Relaxed structures: Ag2GeSTe2

Superlattices of Ag2GeSTe2 and Ag2SiSTe2 were built with (001) interfaces. Each has n planes of Ge and then n of Si, and n was varied. Indices refer to the conventional cell of the ordered crystal (Cmc21). Each stands free: its atoms and lattice relaxed, so the two kinds of layer share one in-plane lattice. The two pure crystals are given unstrained, in the same structure.

Ag4SiGeS2Te4 (Cm), 1 + 1 superlattice, relaxed in PBEsol (VASP):
{"group": "Cm", "cell": {"a": 7.257, "b": 12.921, "c": 6.771, "beta": 91.36}, "sites": [["Ag", "4b", 0.173, 0.1386, 0.9995], ["Ag", "4b", 0.3222, 0.3559, 0.4999], ["Ge", "2a", 0.1446, 0.5, 0.0026], ["S", "2a", 0.135, 0.5, 0.6343], ["S", "2a", 0.3602, 0, 0.1628], ["Si", "2a", 0.3581, 0, 0.4977], ["Te", "4b", 0.1912, 0.1587, 0.601], ["Te", "4b", 0.3147, 0.3343, 0.1006]]}

Ag4SiGeS2Te4 (Cm), 1 + 1 superlattice, relaxed in r2SCAN (VASP):
{"group": "Cm", "cell": {"a": 7.369, "b": 13.153, "c": 6.784, "beta": 91.3}, "sites": [["Ag", "4b", 0.1691, 0.1425, 0.4983], ["Ag", "4b", 0.3372, 0.3646, 0.0011], ["Ge", "2a", 0.3567, 0, 0.9944], ["S", "2a", 0.1362, 0.5, 0.8354], ["S", "2a", 0.3672, 0, 0.3623], ["Si", "2a", 0.1378, 0.5, 0.501], ["Te", "4b", 0.195, 0.1642, 0.9024], ["Te", "4b", 0.2997, 0.3433, 0.4019]]}

Ag4SiGeS2Te4 (Cm), 2 + 2 superlattice, relaxed in HSE06 (VASP):
{"group": "Cm", "cell": {"a": 7.431, "b": 13.256, "c": 13.454, "beta": 90.0}, "sites": [["Ag", "4b", 0.1544, 0.1423, 0.4992], ["Ag", "4b", 0.1721, 0.1392, 0.9976], ["Ag", "4b", 0.3355, 0.3589, 0.7451], ["Ag", "4b", 0.3374, 0.359, 0.2516], ["Ge", "2a", 0.1512, 0.5, 0.9966], ["Ge", "2a", 0.3613, 0, 0.2504], ["S", "2a", 0.1252, 0.5, 0.6736], ["S", "2a", 0.1397, 0.5, 0.1758], ["S", "2a", 0.3637, 0, 0.4316], ["S", "2a", 0.3722, 0, 0.9177], ["Si", "2a", 0.1285, 0.5, 0.5022], ["Si", "2a", 0.3601, 0, 0.7482], ["Te", "4b", 0.199, 0.1608, 0.2017], ["Te", "4b", 0.202, 0.1566, 0.7026], ["Te", "4b", 0.2885, 0.3439, 0.4552], ["Te", "4b", 0.3101, 0.3384, 0.9491]]}

Ag4SiGeS2Te4 (Cm), 2 + 2 superlattice, relaxed in PBEsol (VASP):
{"group": "Cm", "cell": {"a": 7.267, "b": 12.922, "c": 13.506, "beta": 90.13}, "sites": [["Ag", "4b", 0.1745, 0.1429, 0.252], ["Ag", "4b", 0.1762, 0.1392, 0.7476], ["Ag", "4b", 0.3153, 0.3609, 0.9985], ["Ag", "4b", 0.3345, 0.357, 0.5009], ["Ge", "2a", 0.1419, 0.5, 0.2516], ["Ge", "2a", 0.3441, 0, 0.9982], ["S", "2a", 0.1314, 0.5, 0.9172], ["S", "2a", 0.1415, 0.5, 0.4341], ["S", "2a", 0.3542, 0, 0.1779], ["S", "2a", 0.3722, 0, 0.6743], ["Si", "2a", 0.1461, 0.5, 0.7486], ["Si", "2a", 0.3681, 0, 0.5026], ["Te", "4b", 0.1764, 0.165, 0.947], ["Te", "4b", 0.1999, 0.1594, 0.4527], ["Te", "4b", 0.3104, 0.3393, 0.7011], ["Te", "4b", 0.313, 0.3364, 0.1984]]}

Ag4SiGeS2Te4 (Cm), 2 + 2 superlattice, relaxed in r2SCAN (VASP):
{"group": "Cm", "cell": {"a": 7.381, "b": 13.157, "c": 13.532, "beta": 90.05}, "sites": [["Ag", "4b", 0.1546, 0.1405, 0.4999], ["Ag", "4b", 0.1759, 0.1371, 0.0014], ["Ag", "4b", 0.3331, 0.3617, 0.2535], ["Ag", "4b", 0.3354, 0.36, 0.7477], ["Ge", "2a", 0.1538, 0.5, 0.0032], ["Ge", "2a", 0.3612, 0, 0.7494], ["S", "2a", 0.1257, 0.5, 0.3266], ["S", "2a", 0.1428, 0.5, 0.8238], ["S", "2a", 0.3608, 0, 0.5673], ["S", "2a", 0.3717, 0, 0.0837], ["Si", "2a", 0.1282, 0.5, 0.4978], ["Si", "2a", 0.3579, 0, 0.252], ["Te", "4b", 0.1967, 0.1621, 0.7995], ["Te", "4b", 0.1989, 0.1584, 0.2983], ["Te", "4b", 0.2896, 0.3423, 0.5458], ["Te", "4b", 0.3146, 0.3368, 0.0517]]}
